Orthorhombic InGa3As3Sb from first principles

The starting structure is that of GaAs (F-43m), with 1/4 of the Ga replaced by In and 1/4 of the As replaced by Sb in one ordered arrangement.

We optimised the atoms and lattice with plane-wave PBEsol in GPAW, keeping the symmetry. For comparison we relaxed it with the machine-learned potential SevenNet-0.

Computing times, on virtual CPUs of a shared server
Method | k-points | One run
PBEsol (GPAW) | 6×4×4 | 3.8 min on 2 CPUs
TPSS (VASP) | 6×4×4 | not given
SevenNet-0 | n/a | under 1 s on 1 CPU
One run is the wall time to compute the 8-atom cell from scratch, at fixed geometry with those k-points, plus any analysis of its bands, orbitals and charges, which differs between methods.

The crystal is orthorhombic (Amm2). Its primitive cell in extended XYZ format, in Å:
8
Lattice="0 4.1646 0 4.1728 0 -5.8978 -4.1728 0 -5.8978" pbc="T T T"
Ga 2.016 0 -2.903
Ga -2.016 0 -2.903
Ga 0 2.082 -0.109
As 0 0 -4.314
As 2.153 2.082 -7.421
As -2.153 2.082 -7.421
In 0 2.082 -5.893
Sb 0 0 -10.321

In has 4 As at 2.61 to 2.64 Å.

At 0 K, PBEsol finds no imaginary vibration at the zone centre.

Formation energy (eV/atom): PBEsol gives −0.224, SevenNet-0 gives −0.257
Volume per atom (Å³): PBEsol gives 25.62, SevenNet-0 gives 26.73
Bulk modulus (GPa): SevenNet-0 gives 48
Highest TO phonon at Γ (cm⁻¹): PBEsol gives 254, SevenNet-0 gives 211

It has no band gap in PBEsol. The tight-binding model GFN1-xTB has no result, as it failed a test of convergence.